Crystal record: PdAg2Au2 (Pmmn)

This crystal was built from PdCu4 (Immm) by replacing Cu by Au, then making a 2 + 2 superlattice of Au and Ag (010) planes.

Method
We optimised the atoms and lattice with plane-wave r2SCAN in our DFT code, keeping the symmetry. For comparison we relaxed it with PBEsol (our DFT code) and the machine-learned potential PET-OMAD-S.

Computing times, on virtual CPUs of a shared AMD EPYC server
Method | k-points | One run
r2SCAN (our DFT code) | 11×4×2 | 2.4 min on 2 CPUs
r2SCAN (VASP) | 11×4×2 | not given
PBEsol (our DFT code) | 11×4×2 | 1.8 min on 2 CPUs
HSE06 (our DFT code) | 10×4×2 | 2.2 min on 12 CPUs
PET-OMAD-S | n/a | under 1 s on 1 CPU
One run is the wall time to compute the 20-atom cell from scratch, at fixed geometry with those k-points, plus any analysis of its bands, orbitals and charges, which differs between methods.

The density of states is a broadened average over interpolated bands, and can be 20% or more from the value at the Fermi level itself.

Structure
The crystal is orthorhombic (Pmmn). Its primitive cell in extended XYZ format, in Å:
20
Lattice="0 2.9004 0 0 0 8.1463 14.2428 0 0" pbc="T T T"
Ag 2.84 0 0.003
Ag 9.961 1.45 2.034
Ag 11.403 0 0.003
Ag 4.281 1.45 2.034
Ag 5.729 0 0.015
Ag 12.85 1.45 2.022
Ag 8.514 0 0.015
Ag 1.393 1.45 2.022
Au 2.816 0 4.055
Au 9.937 1.45 6.128
Au 11.427 0 4.055
Au 4.306 1.45 6.128
Au 5.72 0 4.062
Au 12.841 1.45 6.12
Au 8.523 0 4.062
Au 1.401 1.45 6.12
Pd 0 0 8.139
Pd 0 0 4.072
Pd 7.121 1.45 2.044
Pd 7.121 1.45 6.111

Properties
Formation energy (eV/atom): r2SCAN gives −0.085, PBEsol gives −0.066, PET-OMAD-S gives −0.056
Volume per atom (Å³): r2SCAN gives 16.83, PBEsol gives 16.28, PET-OMAD-S gives 16.26
Bulk modulus (GPa): PET-OMAD-S gives 147
Density of states within 0.4 eV of E_F (states/eV per atom): r2SCAN gives 0.28, PBEsol gives 0.31

It has no band gap in r2SCAN. It has none in HSE06 either. With 14×5×3 k-points in place of 11×4×2, r2SCAN gives a density of states within 0.4 eV of E_F of 0.31 states/eV per atom.

Stability
At 0 K, PET-OMAD-S finds no imaginary vibration in a supercell of 80 atoms.